Relaxed structures: CoCl3

One point defect at a time was put into a sheet of CoCl3: Cl vacancy; Co vacancy; Cl-on-Co antisite. The perfect cell has 32 atoms. Its lattice was held, and the atoms relaxed.

A sheet of CoCl3, relaxed in PBEsol (VASP):
32
Lattice="11.3634 0 0 -5.6817 9.841 0 0 0 15.5207" pbc="T T F"
Cl 3.855 0.117 6.516
Cl 9.537 0.117 6.516
Cl 1.015 1.523 6.516
Cl 6.696 1.523 6.516
Cl 3.653 3.28 6.516
Cl 9.334 3.28 6.516
Cl 1.015 5.038 6.516
Cl 6.696 5.038 6.516
Cl -1.826 6.444 6.516
Cl 3.855 6.444 6.516
Cl 0.812 8.201 6.516
Cl 6.493 8.201 6.516
Co 0 0 7.76
Co 5.682 0 7.76
Co 2.841 1.64 7.76
Co 8.523 1.64 7.76
Co -2.841 4.92 7.76
Co 2.841 4.92 7.76
Co 0 6.561 7.76
Co 5.682 6.561 7.76
Cl 1.826 0.117 9.005
Cl 7.508 0.117 9.005
Cl 4.667 1.523 9.005
Cl 10.349 1.523 9.005
Cl 2.029 3.28 9.005
Cl 7.711 3.28 9.005
Cl -1.015 5.038 9.005
Cl 4.667 5.038 9.005
Cl 1.826 6.444 9.005
Cl 7.508 6.444 9.005
Cl -0.812 8.201 9.005
Cl 4.87 8.201 9.005

A neutral Cl vacancy in a sheet of CoCl3, 32-atom cell, spin-polarized, relaxed in PBEsol (VASP):
31
Lattice="11.3634 0 0 -5.6817 9.841 0 0 0 15.5207" pbc="T T F"
Cl 0.821 1.497 6.386
Cl 0.886 8.02 6.386
Cl 6.699 1.549 6.542
Cl 3.674 3.296 6.542
Cl 9.332 3.28 6.531
Cl 6.705 5.053 6.512
Cl -1.8 6.418 6.495
Cl 3.856 6.441 6.531
Cl 6.459 8.211 6.495
Cl 9.438 0.078 6.57
Cl 3.935 0.255 6.63
Cl 1.03 4.933 6.57
Co 11.306 -0.001 7.741
Co 2.675 1.704 7.669
Co 0.028 6.511 7.741
Co 0.138 9.729 7.669
Co 8.51 1.667 7.796
Co -2.835 4.934 7.761
Co 2.87 4.924 7.796
Co 5.691 6.573 7.761
Cl 1.79 0.164 8.955
Cl 10.339 1.531 9.019
Cl 7.703 3.319 9.025
Cl -1.018 5.038 9.022
Cl 4.705 5.05 9.025
Cl 1.838 6.439 9.019
Cl 7.533 6.487 8.985
Cl -0.753 8.193 8.955
Cl 4.872 8.198 9.022
Cl 7.447 0.201 9.077
Cl 2.132 3.27 9.077

A neutral Co vacancy in a sheet of CoCl3, 32-atom cell, spin-polarized, relaxed in PBEsol (VASP):
31
Lattice="11.3634 0 0 -5.6817 9.841 0 0 0 15.5207" pbc="T T F"
Cl 9.484 0.205 6.417
Cl 1.117 1.525 6.417
Cl 6.444 8.111 6.417
Cl 6.677 1.534 6.525
Cl 3.671 3.292 6.525
Cl 1.018 5.048 6.507
Cl 6.697 5.016 6.525
Cl -1.819 6.435 6.507
Cl 0.801 8.199 6.507
Cl 3.836 0.09 6.551
Cl 9.367 3.278 6.551
Cl 3.841 6.473 6.551
Co 2.772 1.601 7.76
Co 8.591 1.601 7.76
Co -2.839 4.922 7.76
Co 2.839 4.922 7.76
Co 0 6.561 7.76
Co 5.682 6.64 7.76
Co 0 9.838 7.76
Cl 7.527 0.09 8.97
Cl 4.687 1.534 8.996
Cl 1.996 3.278 8.97
Cl 7.692 3.292 8.996
Cl -1.018 5.048 9.013
Cl 4.667 5.016 8.996
Cl 1.819 6.435 9.013
Cl 7.522 6.473 8.97
Cl -0.801 8.199 9.013
Cl 1.879 0.205 9.103
Cl 10.247 1.525 9.103
Cl 4.919 8.111 9.103

A neutral Cl-on-Co antisite in a sheet of CoCl3, 32-atom cell, spin-polarized, relaxed in PBEsol (VASP):
32
Lattice="11.3634 0 0 -5.6817 9.841 0 0 0 15.5207" pbc="T T F"
Cl 9.168 0.368 5.978
Cl 1.314 1.712 6.324
Cl 6.526 1.578 6.396
Cl 9.238 3.382 6.357
Cl 3.838 0.108 6.518
Cl 3.747 3.378 6.54
Cl 1.042 5.059 6.523
Cl -1.857 6.476 6.541
Cl 0.777 8.172 6.461
Cl 6.654 5.046 6.58
Cl 3.864 6.517 6.727
Cl 6.509 8.03 6.733
Co 8.409 1.696 7.516
Co 0 9.836 7.691
Co 2.92 1.688 7.757
Co 2.836 4.925 7.825
Co 8.513 4.916 7.758
Co -0.007 6.558 7.758
Cl 5.511 9.744 7.757
Co 5.672 6.437 8
Cl 7.574 0.09 8.79
Cl 10.208 1.624 8.783
Cl 7.695 3.241 8.936
Cl 4.796 1.559 8.975
Cl 2.011 3.271 8.997
Cl -1.003 4.997 8.975
Cl -0.781 8.216 8.994
Cl 4.629 4.864 9.121
Cl 1.783 6.43 9.055
Cl 2.137 0.284 9.188
Cl 7.547 6.312 9.159
Cl 4.901 7.757 9.539
